Relaxed structures: ZnS

Biaxial strain was applied to ZnS in the (001) plane. Positive strain is tensile. The atoms and the rest of the lattice relaxed, so that the only stress is the imposed one.

ZnS (F-43m), -2% biaxial strain in the (001) plane, relaxed in PBEsol (Quantum ESPRESSO) (doubtful):
{"group": "I-4m2", "cell": {"a": 3.708, "c": 5.48}, "sites": [["S", "2d", 0, 0.5, 0.75], ["Zn", "2a", 0, 0, 0]]}

ZnS (F-43m), -2% biaxial strain in the (001) plane, relaxed in PBE (GPAW):
{"group": "I-4m2", "cell": {"a": 3.77, "c": 5.565}, "sites": [["S", "2d", 0, 0.5, 0.75], ["Zn", "2a", 0, 0, 0]]}

ZnS (F-43m), -1% biaxial strain in the (001) plane, relaxed in PBEsol (Quantum ESPRESSO) (doubtful):
{"group": "I-4m2", "cell": {"a": 3.746, "c": 5.416}, "sites": [["S", "2d", 0, 0.5, 0.75], ["Zn", "2a", 0, 0, 0]]}

ZnS (F-43m), -1% biaxial strain in the (001) plane, relaxed in PBE (GPAW):
{"group": "I-4m2", "cell": {"a": 3.808, "c": 5.503}, "sites": [["S", "2d", 0, 0.5, 0.75], ["Zn", "2a", 0, 0, 0]]}

ZnS (F-43m), +1% biaxial strain in the (001) plane, relaxed in PBEsol (Quantum ESPRESSO) (doubtful):
{"group": "I-4m2", "cell": {"a": 3.821, "c": 5.285}, "sites": [["S", "2d", 0, 0.5, 0.75], ["Zn", "2a", 0, 0, 0]]}

ZnS (F-43m), +1% biaxial strain in the (001) plane, relaxed in PBE (GPAW):
{"group": "I-4m2", "cell": {"a": 3.885, "c": 5.376}, "sites": [["S", "2d", 0, 0.5, 0.75], ["Zn", "2a", 0, 0, 0]]}

ZnS (F-43m), +2% biaxial strain in the (001) plane, relaxed in PBEsol (Quantum ESPRESSO) (doubtful):
{"group": "I-4m2", "cell": {"a": 3.859, "c": 5.217}, "sites": [["S", "2d", 0, 0.5, 0.75], ["Zn", "2a", 0, 0, 0]]}

ZnS (F-43m), +2% biaxial strain in the (001) plane, relaxed in PBE (GPAW):
{"group": "I-4m2", "cell": {"a": 3.924, "c": 5.311}, "sites": [["S", "2d", 0, 0.5, 0.75], ["Zn", "2a", 0, 0, 0]]}

ZnS (F-43m), +2% biaxial strain in the (001) plane, other dimensions held, relaxed in PBEsol (Quantum ESPRESSO) (doubtful):
{"group": "I-4m2", "cell": {"a": 3.859, "c": 5.351}, "sites": [["S", "2d", 0, 0.5, 0.75], ["Zn", "2a", 0, 0, 0]]}

ZnS (F-43m), +2% biaxial strain in the (001) plane, other dimensions held, relaxed in PBE (GPAW):
{"group": "I-4m2", "cell": {"a": 3.924, "c": 5.44}, "sites": [["S", "2d", 0, 0.5, 0.75], ["Zn", "2a", 0, 0, 0]]}
